Computed properties of ZrTi3Re8 (P3m1)

ZrTi3Re8 was modelled from ZrRe2 (P63/mmc) by replacing 75% of the Zr by Ti in an ordered pattern.

Structure relaxed by r2SCAN in our DFT code. Also run on that structure: AM05 (VASP). Relaxed separately: PBEsol (our DFT code) and the machine-learned potential PET-OMat-S.

Computing times, on virtual CPUs of a shared Intel Xeon (Granite Rapids) server
Method | k-points | One run
r2SCAN (our DFT code) | 7×7×4 | 4.3 min on 1 CPU
r2SCAN (VASP) | 7×7×4 | not given
PBEsol (our DFT code) | 7×7×4 | 2.3 min on 1 CPU
AM05 (VASP) | 7×7×4 | not given
revTPSS (VASP) | 7×7×4 | not given
PET-OMat-S | n/a | under 1 s on 1 CPU
One run is the wall time to compute the 12-atom cell from scratch, at fixed geometry with those k-points, plus any analysis of its bands, orbitals and charges, which differs between methods.

The density of states is a broadened average over interpolated bands, and can be 20% or more from the value at the Fermi level itself.

The crystal is trigonal, P3m1 (No. 156), with a = 5.190 Å, c = 8.460 Å. Its sites are Ti 1b (1/3, 2/3, 0.443), 1c (2/3, 1/3, 0.933), 1c (2/3, 1/3, 0.560); Zr 1b (1/3, 2/3, 0.062); Re 3d (0.1719, 0.3439, 0.748), 3d (0.3448, 0.1724, 0.253), 1a (0, 0, 0.500), 1a (0, 0, 0.000).

At 0 K, PBEsol finds no imaginary vibration at the zone centre. Its r2SCAN energy of mixing from ZrRe2 and TiRe2 in the P63/mmc structure is +4 meV/atom.

Property | r2SCAN | PBEsol | PET-OMat-S | AM05
Formation energy (eV/atom) | −0.291 | −0.221 | −0.260 | n/a
Volume per atom (Å³) | 16.44 | 16.21 | 16.70 | n/a
Bulk modulus (GPa) | n/a | 275 | 256 | n/a
Density of states within 0.4 eV of E_F (states/eV per atom) | 0.99 | 1.06 | n/a | 1.08
Shear modulus (GPa) | n/a | 72 | 56 | n/a
Debye temperature from elasticity (K) | n/a | 294 | 261 | n/a

It has no band gap in r2SCAN, and the states at the Fermi level are mainly Re d and Ti d.